Relaxed structures from a DFT study of interstitial H in La2O3 (P-3m1)

They can include metastable forms and reference structures, such as a clean host or a free molecule. Learned potentials proposed many of the starting structures, and made any amorphous part.

A periodic cell (1 H, 24 La and 36 O atoms, charge +1), relaxed in HSE06:
61
Lattice="7.8705 0 -6.1266 -3.9353 6.8161 -6.1266 3.9353 6.8161 6.1266" pbc="T T T"
O 5.912 5.635 -8.296
O 1.925 5.664 -8.28
O 3.964 9.11 -8.302
La 3.904 4.551 -7.642
La 2.026 7.939 -7.642
La 5.867 7.89 -7.644
O 3.942 6.823 -6.19
O 7.814 0.016 -6.082
O 1.972 3.424 -6.132
O 5.926 3.379 -6.114
O 7.875 6.791 -6.108
O 0.053 6.874 -6.132
O 5.889 10.253 -6.119
La 4.013 2.293 -4.653
La 7.89 2.32 -4.58
La -1.944 5.627 -4.567
La 1.995 5.669 -4.606
La 5.932 5.709 -4.611
La 0.013 9.021 -4.632
La 3.918 9.121 -4.577
La 7.874 9.09 -4.612
La 5.822 12.464 -4.561
O 5.963 1.102 -3.983
O 0.016 4.531 -3.965
O 3.965 4.568 -3.983
O 7.893 4.561 -3.955
O -1.986 7.902 -3.98
O 2 7.94 -3.95
O 5.888 7.983 -3.962
O 7.85 11.378 -3.963
O 3.835 11.4 -3.856
O 0.032 2.252 -2.162
O 4.048 2.321 -2.223
O 1.99 5.665 -2.158
O 5.922 5.719 -2.183
O 9.867 5.684 -2.162
O -0.018 8.986 -2.191
O 7.871 9.098 -2.175
O 3.925 9.109 -2.131
O 1.782 12.596 -1.92
La 2.12 1.295 -1.569
La 9.813 7.975 -1.553
La -0.087 11.175 -1.552
La 0.022 4.53 -1.504
La 3.989 4.577 -1.526
La 7.868 4.572 -1.496
La 1.976 7.927 -1.506
La 5.901 7.981 -1.514
La 3.878 11.382 -1.451
H 0.522 13.348 -0.683
O 2.008 3.371 -0.037
O 5.941 3.45 0.012
O 3.977 6.794 0.047
O 7.894 6.8 0.002
O 1.939 10.174 0.011
La 1.985 5.684 1.53
La 5.845 5.701 1.55
La 3.963 9.072 1.523
O 3.937 4.479 2.187
O 1.976 7.954 2.17
O 5.973 7.974 2.172

A periodic cell (1 H, 24 La and 36 O atoms, charge -1), relaxed in HSE06:
61
Lattice="7.8705 0 -6.1266 -3.9353 6.8161 -6.1266 3.9353 6.8161 6.1266" pbc="T T T"
O 5.824 5.603 -8.277
O 1.948 5.684 -8.282
O 3.95 9.098 -8.303
La 5.954 7.893 -7.722
La 3.887 4.518 -7.636
La 2.002 7.959 -7.639
O 5.853 3.377 -6.093
O -0.003 6.822 -6.08
O 3.943 6.827 -6.146
O 5.893 10.289 -6.095
La 7.817 2.306 -4.652
La 3.986 9.124 -4.651
La 3.929 2.281 -4.61
La -1.885 5.703 -4.56
La 1.909 5.75 -4.561
La 5.869 5.684 -4.647
La -0.029 9.012 -4.56
La 7.886 9.121 -4.647
La 5.907 12.504 -4.61
O 0.031 4.439 -4.012
O 3.917 4.547 -3.988
O 7.857 4.564 -4
O -2.079 7.984 -4.012
O 2.046 8.039 -4.012
O 5.923 7.959 -4
O 7.875 11.38 -3.988
O 5.892 1.139 -3.941
O 3.938 11.374 -3.94
H 0 6.818 -3.085
O -0.013 2.29 -2.176
O 3.946 2.263 -2.155
O 5.908 5.689 -2.218
O 9.832 5.689 -2.218
O 3.93 9.078 -2.175
O 7.87 9.087 -2.218
O 1.974 12.518 -2.155
O 2.075 5.659 -2.15
O -0.034 9.201 -2.149
La 0.028 4.628 -1.595
La 1.884 7.944 -1.595
La 9.837 7.959 -1.55
La 1.948 1.17 -1.513
La 3.985 4.525 -1.509
La 7.872 4.548 -1.549
La 5.901 7.956 -1.549
La 3.919 11.335 -1.512
La -0.005 11.421 -1.508
O 5.959 3.457 -0.067
O -0.001 6.82 -0.078
O 11.739 6.848 -0.067
O 5.912 10.158 -0.065
O 1.959 3.416 -0.018
O 3.992 6.795 0.033
O 7.869 6.821 -0.02
O 1.966 10.218 -0.019
La 1.983 5.655 1.48
La 5.902 5.679 1.517
La 3.936 9.032 1.475
O 3.946 4.536 2.14
O 1.959 7.937 2.126
O 5.909 7.949 2.186

A periodic cell (1 H, 24 La and 36 O atoms, atomic moments summing to 0.7 μB), relaxed in HSE06:
61
Lattice="7.8705 0 -6.1266 -3.9353 6.8161 -6.1266 3.9353 6.8161 6.1266" pbc="T T T"
O 1.961 5.686 -8.304
O 5.885 5.665 -8.307
O 3.937 9.095 -8.309
La 3.92 4.541 -7.657
La 5.906 7.945 -7.665
La 1.975 7.959 -7.659
O 5.9 3.403 -6.125
O -0.001 6.822 -6.113
O 3.937 6.822 -6.144
O 5.893 10.235 -6.127
La 3.937 2.277 -4.624
La 7.854 2.286 -4.63
La -1.955 5.684 -4.622
La 1.961 5.697 -4.622
La 5.893 5.683 -4.627
La -0.008 9.082 -4.622
La 3.951 9.101 -4.63
La 7.873 9.1 -4.627
La 5.901 12.499 -4.625
O 5.901 1.139 -3.968
O 0.006 4.523 -3.982
O 3.931 4.548 -3.978
O 7.866 4.552 -3.98
O -1.993 7.963 -3.982
O 1.985 7.975 -3.982
O 5.907 7.957 -3.98
O 3.933 11.367 -3.967
O 7.87 11.367 -3.979
H -0.001 6.82 -3.076
O -0.003 2.279 -2.183
O 3.937 2.274 -2.178
O 1.993 5.68 -2.181
O 5.901 5.689 -2.191
O 9.835 5.684 -2.192
O -0.009 9.118 -2.181
O 3.934 9.091 -2.182
O 7.872 9.093 -2.191
O 1.968 12.507 -2.177
La 1.961 1.149 -1.532
La 3.949 4.542 -1.529
La 7.866 4.549 -1.535
La 0.008 4.559 -1.538
La 1.954 7.959 -1.537
La 5.904 7.961 -1.534
La 9.839 7.954 -1.536
La -0.002 11.382 -1.53
La 3.931 11.358 -1.532
O 1.965 3.414 -0.016
O 5.906 3.426 -0.033
O -0.001 6.819 -0.045
O 3.945 6.825 0.001
O 7.869 6.821 -0.017
O 1.965 10.225 -0.017
O 5.912 10.219 -0.033
La 1.972 5.678 1.499
La 5.9 5.687 1.502
La 3.935 9.074 1.496
O 3.937 4.547 2.148
O 1.966 7.951 2.145
O 5.904 7.957 2.16
O 3.921 6.817 6.093

A periodic cell (24 La and 36 O atoms), relaxed in DD-RSH-CAM:
60
Lattice="7.8705 0 -6.1266 -3.9353 6.8161 -6.1266 3.9353 6.8161 6.1266" pbc="T T T"
O 1.969 5.645 -8.308
O 5.933 5.7 -8.308
O 3.903 9.105 -8.308
La 3.942 4.538 -7.651
La 1.959 7.95 -7.651
La 5.905 7.961 -7.651
O 5.903 3.408 -6.202
O 0 6.816 -6.202
O 5.903 10.224 -6.202
O 1.968 3.408 -6.127
O 3.935 6.816 -6.052
La 3.933 2.263 -4.602
La 7.879 2.275 -4.602
La -1.97 5.671 -4.602
La 1.976 5.683 -4.602
La 5.896 5.686 -4.602
La -0.007 9.094 -4.602
La 3.933 9.079 -4.602
La 7.879 9.091 -4.602
La 5.896 12.502 -4.602
O 5.935 1.119 -3.945
O 0.032 4.528 -3.945
O 3.905 4.524 -3.945
O 7.869 4.579 -3.945
O -1.997 7.933 -3.945
O 5.934 7.935 -3.945
O 1.966 7.987 -3.945
O 3.906 11.34 -3.945
O 7.869 11.395 -3.945
O 0.002 2.237 -2.181
O 3.965 2.292 -2.181
O 5.905 5.645 -2.181
O 1.936 5.697 -2.181
O 9.868 5.7 -2.181
O 0.002 9.053 -2.181
O 3.965 9.108 -2.181
O 7.839 9.105 -2.181
O 1.936 12.513 -2.181
La 1.974 1.13 -1.525
La -0.008 4.542 -1.525
La 7.877 4.538 -1.525
La 3.937 4.553 -1.525
La 1.974 7.946 -1.525
La 5.894 7.95 -1.525
La 9.84 7.961 -1.525
La -0.008 11.358 -1.525
La 3.937 11.369 -1.525
O 3.935 6.816 -0.075
O 0 0 0
O 5.903 3.408 0
O 0 6.816 0
O 1.968 3.408 0.075
O 7.87 6.816 0.075
O 1.968 10.224 0.075
La 1.966 5.671 1.525
La 5.912 5.683 1.525
La 3.929 9.094 1.525
O 3.967 4.527 2.181
O 1.938 7.933 2.181
O 5.901 7.987 2.181

A periodic cell (1 H, 24 La and 36 O atoms, charge +1), relaxed in DD-RSH-CAM:
61
Lattice="7.8705 0 -6.1266 -3.9353 6.8161 -6.1266 3.9353 6.8161 6.1266" pbc="T T T"
O 1.944 5.626 -8.302
O 5.942 5.689 -8.313
O 3.907 9.126 -8.315
La 3.936 4.549 -7.653
La 2 7.932 -7.65
La 5.869 7.934 -7.65
O 5.909 3.392 -6.214
O 5.912 10.235 -6.219
O 7.828 0.01 -6.086
O 3.929 6.826 -6.096
O 7.867 6.811 -6.13
O 0.073 6.928 -6.126
O 1.973 10.219 -6.127
La 3.997 2.27 -4.648
La 7.885 2.331 -4.571
La -1.922 5.64 -4.558
La 2.027 5.637 -4.588
La 5.934 5.743 -4.607
La 0.013 9.018 -4.623
La 3.879 9.085 -4.577
La 7.875 9.109 -4.622
La 5.835 12.465 -4.559
O 5.963 1.095 -3.959
O 4.01 4.535 -4.001
O 5.885 8.016 -3.992
O 0.046 4.515 -3.94
O 7.879 4.595 -3.937
O -2.019 7.919 -3.947
O 1.998 7.898 -3.889
O 3.86 11.349 -3.897
O 7.869 11.415 -3.948
O 0.005 2.215 -2.186
O 4.019 2.313 -2.218
O 5.95 5.739 -2.155
O 9.893 5.699 -2.186
O -0.001 8.995 -2.199
O 7.832 9.114 -2.2
O 1.997 5.606 -2.127
O 3.885 9.115 -2.102
O 1.824 12.632 -1.962
La 2.101 1.299 -1.573
La 9.794 7.98 -1.576
La -0.063 11.188 -1.572
La -0.002 4.516 -1.507
La 4.032 4.574 -1.524
La 7.891 4.567 -1.508
La 1.956 7.873 -1.501
La 5.882 8.003 -1.529
La 3.894 11.374 -1.478
H 0.505 13.353 -0.693
O 4.004 6.712 0.019
O 5.903 10.226 -0.007
O 1.966 3.378 0.063
O 7.882 6.817 0.077
O 1.956 10.22 0.082
La 1.999 5.659 1.52
La 5.869 5.721 1.548
La 3.936 9.079 1.523
O 3.984 4.488 2.2
O 1.935 7.93 2.166
O 5.935 8.012 2.181

A periodic cell (1 H, 24 La and 36 O atoms, charge -1), relaxed in DD-RSH-CAM:
61
Lattice="7.8705 0 -6.1266 -3.9353 6.8161 -6.1266 3.9353 6.8161 6.1266" pbc="T T T"
O 1.949 5.644 -8.316
O 5.794 5.634 -8.294
O 3.911 9.106 -8.308
La 5.977 7.928 -7.754
La 1.987 7.944 -7.652
La 3.886 4.515 -7.639
O 5.881 3.401 -6.175
O -0.001 6.819 -6.191
O 5.906 10.241 -6.18
O 3.938 6.814 -6.061
La 3.934 2.271 -4.611
La 7.84 2.315 -4.646
La -1.926 5.707 -4.57
La 1.929 5.708 -4.572
La 5.872 5.693 -4.635
La -0.003 9.056 -4.576
La 3.984 9.095 -4.648
La 7.892 9.116 -4.632
La 5.9 12.502 -4.609
O 0.009 4.422 -4.008
O 3.938 4.524 -3.981
O 7.864 4.59 -3.954
O 5.943 7.934 -3.955
O -2.08 8.013 -4.013
O 2.072 8.025 -4.01
O 7.857 11.382 -3.974
O 5.934 1.12 -3.942
O 3.906 11.343 -3.944
H 0.001 6.825 -3.07
O -0.003 2.246 -2.178
O 3.977 2.28 -2.189
O 2.074 5.611 -2.177
O 5.916 5.65 -2.191
O 9.854 5.712 -2.192
O 3.963 9.105 -2.187
O 7.832 9.099 -2.194
O 0.006 9.231 -2.19
O 1.942 12.531 -2.194
La -0.005 4.625 -1.626
La 1.911 7.91 -1.626
La 1.967 1.161 -1.526
La 3.99 4.523 -1.513
La 7.888 4.537 -1.545
La 5.881 7.946 -1.544
La 9.834 7.979 -1.543
La -0.01 11.433 -1.524
La 3.915 11.352 -1.527
O 0.002 6.821 -0.055
O 3.939 6.831 -0.069
O 5.914 3.414 -0.018
O 5.9 10.211 -0.019
O 1.966 3.412 0.061
O 7.87 6.817 0.071
O 1.963 10.222 0.064
La 1.96 5.662 1.487
La 5.914 5.687 1.514
La 3.913 9.046 1.48
O 3.937 4.594 2.113
O 1.926 7.93 2.176
O 5.901 7.988 2.184
O 3.925 6.822 6.107

A periodic cell (1 H, 24 La and 36 O atoms, atomic moments summing to 0.7 μB), relaxed in DD-RSH-CAM:
61
Lattice="7.8705 0 -6.1266 -3.9353 6.8161 -6.1266 3.9353 6.8161 6.1266" pbc="T T T"
O 1.965 5.647 -8.324
O 5.907 5.692 -8.307
O 3.904 9.11 -8.322
La 3.929 4.534 -7.668
La 1.962 7.955 -7.676
La 5.91 7.969 -7.668
O 5.904 3.409 -6.207
O 0 6.818 -6.205
O 5.901 10.225 -6.207
O 3.933 6.819 -6.062
La 3.93 2.269 -4.624
La 7.87 2.285 -4.625
La -1.966 5.679 -4.616
La 1.972 5.691 -4.619
La 5.892 5.692 -4.621
La -0.008 9.099 -4.619
La 3.94 9.089 -4.625
La 7.881 9.099 -4.62
La 5.896 12.508 -4.623
O 5.928 1.129 -3.966
O 0.033 4.515 -3.956
O 3.91 4.529 -3.964
O 7.865 4.581 -3.962
O -2.013 7.944 -3.955
O 5.931 7.947 -3.968
O 1.978 8.003 -3.955
O 3.91 11.346 -3.962
O 7.868 11.396 -3.963
H -0.002 6.83 -3.126
O -0.002 2.24 -2.195
O 3.969 2.293 -2.196
O 1.956 5.688 -2.186
O 5.904 5.651 -2.196
O 9.865 5.703 -2.195
O 0.005 9.092 -2.182
O 3.966 9.109 -2.194
O 7.839 9.108 -2.196
O 1.936 12.521 -2.198
La 1.973 1.138 -1.548
La 7.877 4.541 -1.547
La -0.013 4.55 -1.543
La 3.95 4.552 -1.542
La 1.972 7.948 -1.542
La 5.892 7.956 -1.548
La 9.84 7.967 -1.546
La -0.012 11.382 -1.544
La 3.934 11.37 -1.548
O 3.935 6.821 -0.082
O 5.902 3.408 -0.015
O -0.001 6.818 -0.019
O 5.902 10.227 -0.015
O 1.967 3.407 0.064
O 7.87 6.817 0.062
O 1.969 10.228 0.066
La 1.963 5.675 1.505
La 5.912 5.687 1.502
La 3.928 9.089 1.502
O 3.958 4.543 2.154
O 1.941 7.935 2.164
O 5.901 7.987 2.166
O 3.937 6.817 6.113

A periodic cell (24 La and 36 O atoms), relaxed in DD-RSH-CAM:
60
Lattice="7.8705 0 -6.1266 -3.9353 6.8161 -6.1266 3.9353 6.8161 6.1266" pbc="T T T"
O 1.96 5.634 -8.31
O 5.936 5.695 -8.311
O 3.901 9.115 -8.312
La 3.945 4.542 -7.647
La 1.964 7.94 -7.646
La 5.889 7.963 -7.648
O 5.912 3.399 -6.216
O 5.906 10.235 -6.216
O 3.929 6.82 -6.07
O 0.056 6.912 -6.129
O 1.968 10.216 -6.125
La 3.955 2.256 -4.609
La 7.878 2.276 -4.604
La -1.97 5.673 -4.599
La 2.004 5.65 -4.59
La 5.93 5.721 -4.605
La -0.003 9.052 -4.599
La 3.893 9.083 -4.593
La 7.878 9.108 -4.61
La 5.889 12.496 -4.604
O 3.994 4.53 -3.992
O 5.889 8.002 -3.985
O 5.941 1.108 -3.943
O 0.04 4.524 -3.944
O 7.871 4.584 -3.944
O -2.009 7.928 -3.936
O 1.99 7.911 -3.892
O 3.897 11.332 -3.936
O 7.873 11.403 -3.942
O -0.002 2.227 -2.191
O 3.974 2.292 -2.194
O 9.881 5.699 -2.192
O 0.003 9.032 -2.182
O 7.829 9.107 -2.191
O 1.942 12.52 -2.166
O 1.984 5.617 -2.127
O 5.943 5.717 -2.15
O 3.888 9.102 -2.113
La 1.976 1.148 -1.526
La -0.01 4.521 -1.517
La 3.993 4.541 -1.519
La 7.896 4.548 -1.524
La 1.94 7.899 -1.507
La 5.887 7.981 -1.523
La 9.835 7.956 -1.536
La -0.002 11.349 -1.524
La 3.924 11.358 -1.524
O 3.991 6.716 0.011
O -0.003 6.816 -0.004
O 11.803 6.817 -0.002
O 5.904 10.222 -0.002
O 1.964 3.385 0.08
O 7.882 6.823 0.076
O 1.956 10.228 0.083
La 1.991 5.651 1.517
La 5.891 5.695 1.524
La 3.926 9.089 1.524
O 3.973 4.505 2.198
O 1.938 7.931 2.165
O 5.906 7.999 2.186
